AlVS4 (P2/m)

AlVS4 was derived from AlVSe4 (P2/m; itself made from PtSe2 by substitution) by replacing Se by S.

VASP relaxed the cell in PBE+D3(BJ), with PBE PAW potentials (Al, S, V_sv), a 500 eV cutoff, Gaussian smearing of 0.1 eV.

Computing times, on virtual CPUs of a shared server
Method | k-points | One run
PBE+D3(BJ) (VASP) | 6×11×6 | 70 s on 2 CPUs
One run is the wall time to compute the 6-atom cell from scratch, at fixed geometry with those k-points, plus any analysis of its bands, orbitals and charges, which differs between methods.

A machine-learned potential finds that this structure, once disturbed, distorts and gains at least 16 meV per atom. The density of states is a broadened average over interpolated bands, and can be 20% or more from the value at the Fermi level itself. The formation energy's elemental references include the S8 molecule.

Formation energy (eV/atom): PBE+D3(BJ) gives −0.871
Volume per atom (Å³): PBE+D3(BJ) gives 17.21
Density of states within 0.4 eV of E_F (states/eV per atom): PBE+D3(BJ) gives 0.42

It has no band gap in PBE+D3(BJ), and the states at the Fermi level are mainly V d and S p.

The crystal is monoclinic (P2/m). Its primitive cell in POSCAR format:
AlVS4
1.0
5.4361 0 -0.0117
0 3.2417 0
-0.015 0 5.8589
Al V S
1 1 4
Direct
0 0.5 0.5
0 0 0
0.259 0.5 0.8398
0.7506 0 0.6739
0.2494 0 0.3261
0.741 0.5 0.1602